Relaxed structures: PdAg

One point defect at a time was put into PdAg: Ag-on-Pd antisite; N interstitial. The perfect cell has 36 atoms. Its lattice was held, and the atoms relaxed.

PdAg (P-6m2), relaxed in r2SCAN+SOC:
{"group": "P-6m2", "cell": {"a": 2.819, "c": 4.643}, "sites": [["Ag", "1d", "1/3", "2/3", 0.5], ["Pd", "1a", 0, 0, 0]]}

A neutral Ag-on-Pd antisite in PdAg (P-6m2), 36-atom cell, relaxed in r2SCAN:
{"group": "P-6m2", "cell": {"a": 8.458, "c": 9.289}, "sites": [["Ag", "1a", 0, 0, 0], ["Ag", "6n", 0.1112, 0.5556, 0.2504], ["Ag", "6n", 0.1117, 0.2235, 0.2511], ["Ag", "6n", 0.4443, 0.2221, 0.2497], ["Pd", "1b", 0, 0, 0.5], ["Pd", "1c", "1/3", "2/3", 0], ["Pd", "1d", "1/3", "2/3", 0.5], ["Pd", "1e", "2/3", "1/3", 0], ["Pd", "1f", "2/3", "1/3", 0.5], ["Pd", "6l", 0, 0.3352, 0], ["Pd", "6m", 0.3337, 0.0004, 0.5]]}

A neutral Ag-on-Pd antisite in PdAg (P-6m2), 36-atom cell, relaxed in PBEsol:
{"group": "P-6m2", "cell": {"a": 8.358, "c": 9.229}, "sites": [["Ag", "1a", 0, 0, 0], ["Ag", "6n", 0.1112, 0.5556, 0.2504], ["Ag", "6n", 0.1117, 0.2233, 0.2509], ["Ag", "6n", 0.4443, 0.2221, 0.2497], ["Pd", "1b", 0, 0, 0.5], ["Pd", "1c", "1/3", "2/3", 0], ["Pd", "1d", "1/3", "2/3", 0.5], ["Pd", "1e", "2/3", "1/3", 0], ["Pd", "1f", "2/3", "1/3", 0.5], ["Pd", "6l", 0, 0.3353, 0], ["Pd", "6m", 0.3337, 0.0004, 0.5]]}

A neutral Ag-on-Pd antisite in PdAg (P-6m2), 36-atom cell, relaxed in r2SCAN+SOC:
{"group": "P-6m2", "cell": {"a": 8.457, "c": 9.287}, "sites": [["Ag", "1a", 0, 0, 0], ["Ag", "6n", 0.1112, 0.5556, 0.2504], ["Ag", "6n", 0.1117, 0.2235, 0.2511], ["Ag", "6n", 0.4443, 0.2221, 0.2497], ["Pd", "1b", 0, 0, 0.5], ["Pd", "1c", "1/3", "2/3", 0], ["Pd", "1d", "1/3", "2/3", 0.5], ["Pd", "1e", "2/3", "1/3", 0], ["Pd", "1f", "2/3", "1/3", 0.5], ["Pd", "6l", 0, 0.3352, 0], ["Pd", "6m", 0.3337, 0.0004, 0.5]]}

A neutral N interstitial in PdAg (P-6m2), 36-atom cell, relaxed in r2SCAN:
{"group": "P3m1", "cell": {"a": 8.458, "c": 9.289}, "sites": [["Ag", "3d", 0.2231, 0.4462, 0.2524], ["Ag", "3d", 0.2235, 0.1117, 0.75], ["Ag", "3d", 0.2236, 0.4471, 0.7472], ["Ag", "3d", 0.2302, 0.1151, 0.2606], ["Ag", "3d", 0.5554, 0.1108, 0.2501], ["Ag", "3d", 0.5554, 0.1109, 0.7511], ["N", "1a", 0, 0, 0.0845], ["Pd", "3d", 0.1099, 0.555, 0.4997], ["Pd", "3d", 0.1115, 0.5558, 0.9989], ["Pd", "3d", 0.1116, 0.2232, 0.5034], ["Pd", "3d", 0.1194, 0.2388, 0.9972], ["Pd", "3d", 0.4464, 0.2232, 0.5023], ["Pd", "3d", 0.4478, 0.2239, 0.0007]]}

A neutral N interstitial in PdAg (P-6m2), 36-atom cell, relaxed in PBEsol:
{"group": "P3m1", "cell": {"a": 8.358, "c": 9.229}, "sites": [["Ag", "3d", 0.2231, 0.4462, 0.2522], ["Ag", "3d", 0.2233, 0.1117, 0.7502], ["Ag", "3d", 0.2234, 0.4468, 0.7474], ["Ag", "3d", 0.2297, 0.1148, 0.26], ["Ag", "3d", 0.5554, 0.1108, 0.2501], ["Ag", "3d", 0.5554, 0.1109, 0.7509], ["N", "1a", 0, 0, 0.0875], ["Pd", "3d", 0.1102, 0.5551, 0.4998], ["Pd", "3d", 0.1113, 0.5557, 0.9989], ["Pd", "3d", 0.1115, 0.223, 0.5032], ["Pd", "3d", 0.1191, 0.2382, 0.9973], ["Pd", "3d", 0.4462, 0.2231, 0.5021], ["Pd", "3d", 0.4481, 0.224, 0.0006]]}

A neutral N interstitial in PdAg (P-6m2), 36-atom cell, relaxed in r2SCAN+SOC:
{"group": "P3m1", "cell": {"a": 8.457, "c": 9.287}, "sites": [["Ag", "3d", 0.2231, 0.4462, 0.2524], ["Ag", "3d", 0.2235, 0.1117, 0.75], ["Ag", "3d", 0.2235, 0.4471, 0.7471], ["Ag", "3d", 0.2302, 0.1151, 0.2606], ["Ag", "3d", 0.5554, 0.1108, 0.2501], ["Ag", "3d", 0.5554, 0.1109, 0.7511], ["N", "1a", 0, 0, 0.0848], ["Pd", "3d", 0.1099, 0.555, 0.4997], ["Pd", "3d", 0.1115, 0.5558, 0.9989], ["Pd", "3d", 0.1116, 0.2232, 0.5034], ["Pd", "3d", 0.1194, 0.2388, 0.9972], ["Pd", "3d", 0.4464, 0.2232, 0.5023], ["Pd", "3d", 0.4478, 0.2239, 0.0007]]}
